SrMgTe2 (R-3m)

SrMgTe2 was modelled from SrCaTe2 (R-3m) by replacing Ca by Mg.

Method
The geometry is from r2SCAN (VASP, 450 eV cutoff) under symmetry constraints. Single-point runs followed with the hybrid HSE06 (VASP).

Computing times, on virtual CPUs of a shared Intel Xeon server
Method | k-points | One run
r2SCAN (VASP) | 7×7×7 | not given
GLLB-SC (GPAW) | 7×7×7 | 2.4 min on 2 CPUs
rMGGAC (VASP) | 7×7×7 | not given
B3LYP (VASP) | 4×4×4 | not given
HSE06 (VASP) | 4×4×4 | not given
HSE06+BSE (VASP) | 7×7×7 | not given
One run is the wall time to compute the 4-atom cell from scratch, at fixed geometry with those k-points, plus any analysis of its bands, orbitals and charges, which differs between methods. Semilocal runs correct the energies, forces and stresses of HSE06 (VASP) for a coarse k-mesh, and a single run's time leaves them out. The time of a method with +BSE in its name includes its semilocal bands and screening, but not the run whose gap it borrows.

Spin-orbit coupling is left out of the gap, though the crystal holds Te. A mobility here is the drift mobility that phonons alone allow, with no impurities, defects or alloy disorder; a Hall mobility can be 0.6 to 2 times that. It is from the Boltzmann equation at the r2SCAN geometry, with bands fitted to a separate HSE06 run and spin–orbit coupling added. The phonons and couplings are PBEsol's, as the program for them takes no meta-GGA. The phonons are adjusted to match the speeds of sound and zone-centre vibrations of r2SCAN (VASP), and PBEsol's permittivity is lowered by a rule tuned to measured ones. In tests with r2SCAN the mobility was 0.7 to 1.2 times the highest measured one for the purest crystals (Si, Ge, GaAs and InP). Across 33 crystals this ratio was typically 1.3, as it was with PBEsol, and between 0.8 and 5 in four cases out of five. A change of under about 10% can be numerical. The HSE06 k-mesh is coarse, which can put its gap about 0.05 eV off.

Structure
The crystal is trigonal (R-3m). Its primitive cell in JSON:
{"lattice_angstrom": [[-2.2321, 3.8662, 0.0], [2.2321, 3.8662, 0.0], [-2.2321, -1.2887, -7.3481]], "species": ["Mg", "Sr", "Te", "Te"], "fractional": [[0.5, 0.0, 0.5], [0.0, 0.0, 0.0], [0.2393, 0.5213, 0.282], [0.7607, 0.4787, 0.718]]}

Properties
Property | Method and value
Band gap (eV) | r2SCAN gives 2.21, HSE06 gives 2.46
Formation energy (eV/atom) | r2SCAN gives −1.471
Volume per atom (Å³) | r2SCAN gives 31.71
Electron mobility at 300 K (mean over directions), in cm²/(V s) | r2SCAN gives 74.9

In r2SCAN the gap is indirect; the valence edge is mainly Te p; the conduction edge is mainly Sr d. GLLB-SC in the program GPAW disagrees on the band gap, giving 3.45 eV. Excitons were added by the Bethe-Salpeter equation (HSE06+BSE, in VASP), on r2SCAN bands moved rigidly to the gap of HSE06. The equation's k-mesh and limited bands can put its refractive index 5% off, or 10% near the absorption edge. HSE06's gap is often 1 to 3 eV too narrow in a wide-gap crystal, and about 1 eV in a thin film, which puts the excitons too low by as much, and an index up to 15% too high. In HSE06+BSE, the mean refractive index at 589 nm is 3.07.

Stability
At 0 K, r2SCAN finds no imaginary vibration at the zone centre.